MgCu3O4 (I4mm)

This crystal was built from MgSn3O4 (I4mm; itself made from SnO by substitution) by replacing Sn by Cu.

Method
Structure relaxed by rev-vdW-DF2 in the program VASP.

Computing times, on virtual CPUs of a shared server
Method | k-points | One run
rev-vdW-DF2 (VASP) | 9×9×9 | 2.7 min on 16 CPUs
One run is the wall time to compute the 8-atom cell from scratch, at fixed geometry with those k-points, plus any analysis of its bands, orbitals and charges, which differs between methods.

The cell's proportions changed by 42% as it relaxed. A machine-learned potential finds that this structure, once disturbed, distorts and gains at least 116 meV per atom. The density of states is a broadened average over interpolated bands, and can be 20% or more from the value at the Fermi level itself. rev-vdW-DF2 often misses the gap of magnetic compounds like this one. The spins were started parallel, and another order may lie lower.

Structure
The crystal is tetragonal, I4mm (No. 107), with a = 5.455 Å, c = 6.512 Å. Its sites are O 8c (0.252, 0.252, 0.256); Mg 2a (0, 0, 0.172); Cu 4b (0, 1/2, 0.296), 2a (0, 0, 0.712).

Properties
Formation energy (eV/atom): rev-vdW-DF2 gives −1.030
Spin moment per atom (μB): rev-vdW-DF2 gives 0.10
Volume per atom (Å³): rev-vdW-DF2 gives 12.11
Density of states at E_F (states/eV per atom): rev-vdW-DF2 gives 0.39

It has no band gap in rev-vdW-DF2, and the states at the Fermi level are mainly Cu d and O p.